Crystal record: K2H2SSe (Pm)

This crystal was built from Rb2H2SSe (Pm) by replacing Rb by K.

Structure relaxed by r2SCAN in our DFT code. Also run on that structure: the hybrid HSE06 (VASP) and RPA@r2SCAN (VASP). Relaxed separately: PBEsol (our DFT code).

Computing times, on virtual CPUs of a shared AMD EPYC server
Method | k-points | One run
r2SCAN (our DFT code) | 6×5×4 | 50 s on 1 CPU
PBEsol (our DFT code) | 6×5×4 | 20 s on 1 CPU
rSCAN (GPAW) | 6×5×4 | not given
rMGGAC (VASP) | 6×5×4 | not given
revPBE0 (VASP) | 3×3×2 | not given
HSE06 (VASP) | 3×3×2 | not given
RPA@r2SCAN (VASP) | n/a | not given
One run is the wall time to compute the 6-atom cell from scratch, at fixed geometry with those k-points, plus any analysis of its bands, orbitals and charges, which differs between methods. The RPA's time for a cell covers about twenty starts of its program, on the primitive cell and several k-meshes, which count as one run.

The formation energy's elemental references include the S8 molecule. The RPA's numerical error is about 5 meV per atom in a crystal with a clear gap and 15 in one without, or at times three times that, so it doesn't resolve smaller differences.

data_K2H2SSe
_symmetry_space_group_name_H-M 'Pm'
_symmetry_Int_Tables_number 6
_cell_length_a 4.42
_cell_length_b 5.048
_cell_length_c 6.715
_cell_angle_alpha 90
_cell_angle_beta 101.03
_cell_angle_gamma 90
loop_
_atom_site_label
_atom_site_fract_x
_atom_site_fract_y
_atom_site_fract_z
H1 0.6866 0 0.3622
H2 0.7535 0.5 0.148
S1 0.4845 0.5 0.0144
Se1 0.9821 0 0.5063
K1 0.998 0 0.0045
K2 0.479 0.5 0.5236

Band gap (eV): r2SCAN gives 3.54, HSE06 gives 4.09, PBEsol gives 2.88
Formation energy (eV/atom): r2SCAN gives −0.871, PBEsol gives −0.740, RPA@r2SCAN gives −0.890
Volume per atom (Å³): r2SCAN gives 24.51, PBEsol gives 23.62
Mean static permittivity: r2SCAN gives 5.9, PBEsol gives 6.6
Bulk modulus (GPa): PBEsol gives 15
Harmonic-mean electron mass (m_e): r2SCAN gives 0.399, PBEsol gives 0.363
Harmonic-mean hole mass (m_e): r2SCAN gives 1.00, PBEsol gives 0.86
Long-wavelength refractive index: r2SCAN gives 1.68, PBEsol gives 1.77

In r2SCAN the gap is direct; the valence edge is mainly Se p and S p; the conduction edge is mainly K s. The cohesive energies that follow leave out zero-point motion and spin-orbit coupling. Auxiliary-field quantum Monte Carlo (AFQMC, in our DFT code with VASP) gives a cohesive energy of 2.88 ± 0.05 eV/atom at the r2SCAN geometry, while PBEsol gives 2.88, r2SCAN gives 2.84, Hartree-Fock gives 1.95 and the RPA on Hartree-Fock's orbitals gives 2.67.

At 0 K, r2SCAN finds no imaginary vibration at the zone centre.